Relaxed structures: Cd4SSe2Te

In Cd4SSe2Te, one Se atom in 8 was replaced by Br or I. All runs used one cell of 32 atoms, in which the atoms and the lattice relaxed.

Br substituting for Se in Cd4SSe2Te (I-42m), 1 in 8, relaxed in r2SCAN:
{"group": "I-4", "cell": {"a": 8.799, "c": 24.783}, "sites": [["Br", "2b", 0, 0, 0.5], ["Cd", "8g", 0.0164, 0.7504, 0.1892], ["Cd", "8g", 0.018, 0.2712, 0.433], ["Cd", "8g", 0.0188, 0.2464, 0.9381], ["Cd", "8g", 0.0197, 0.7504, 0.6894], ["S", "8g", 0.248, 0.2491, 0.8741], ["Se", "2a", 0, 0, 0], ["Se", "2c", 0, 0.5, 0.25], ["Se", "2d", 0, 0.5, 0.75], ["Se", "4e", 0, 0, 0.25], ["Se", "4f", 0, 0.5, 0.5019], ["Te", "8g", 0.2478, 0.252, 0.6256]]}

Br substituting for Se in Cd4SSe2Te (I-42m), 1 in 8, relaxed in PBEsol:
{"group": "I-4", "cell": {"a": 8.719, "c": 24.525}, "sites": [["Br", "2b", 0, 0, 0.5], ["Cd", "8g", 0.0167, 0.75, 0.1889], ["Cd", "8g", 0.0174, 0.2705, 0.4332], ["Cd", "8g", 0.0187, 0.2463, 0.9379], ["Cd", "8g", 0.02, 0.7507, 0.6894], ["S", "8g", 0.2484, 0.2493, 0.8743], ["Se", "2a", 0, 0, 0], ["Se", "2c", 0, 0.5, 0.25], ["Se", "2d", 0, 0.5, 0.75], ["Se", "4e", 0, 0, 0.2498], ["Se", "4f", 0, 0.5, 0.5021], ["Te", "8g", 0.2476, 0.2523, 0.6258]]}

I substituting for Se in Cd4SSe2Te (I-42m), 1 in 8, relaxed in r2SCAN:
{"group": "I-4", "cell": {"a": 8.826, "c": 24.873}, "sites": [["Cd", "8g", 0.0166, 0.7525, 0.1905], ["Cd", "8g", 0.018, 0.2809, 0.4293], ["Cd", "8g", 0.0183, 0.2462, 0.9384], ["Cd", "8g", 0.02, 0.749, 0.6891], ["I", "2b", 0, 0, 0.5], ["S", "8g", 0.2452, 0.2472, 0.8734], ["Se", "2a", 0, 0, 0], ["Se", "2c", 0, 0.5, 0.25], ["Se", "2d", 0, 0.5, 0.75], ["Se", "4e", 0, 0, 0.2515], ["Se", "4f", 0, 0.5, 0.5015], ["Te", "8g", 0.2458, 0.7496, 0.8734]]}

I substituting for Se in Cd4SSe2Te (I-42m), 1 in 8, relaxed in PBEsol:
{"group": "I-4", "cell": {"a": 8.744, "c": 24.617}, "sites": [["Cd", "8g", 0.0168, 0.7521, 0.1903], ["Cd", "8g", 0.0178, 0.2796, 0.4297], ["Cd", "8g", 0.0179, 0.2461, 0.9383], ["Cd", "8g", 0.0202, 0.7492, 0.6891], ["I", "2b", 0, 0, 0.5], ["S", "8g", 0.2453, 0.2474, 0.8735], ["Se", "2a", 0, 0, 0], ["Se", "2c", 0, 0.5, 0.25], ["Se", "2d", 0, 0.5, 0.75], ["Se", "4e", 0, 0, 0.2513], ["Se", "4f", 0, 0.5, 0.5018], ["Te", "8g", 0.2459, 0.7493, 0.8733]]}
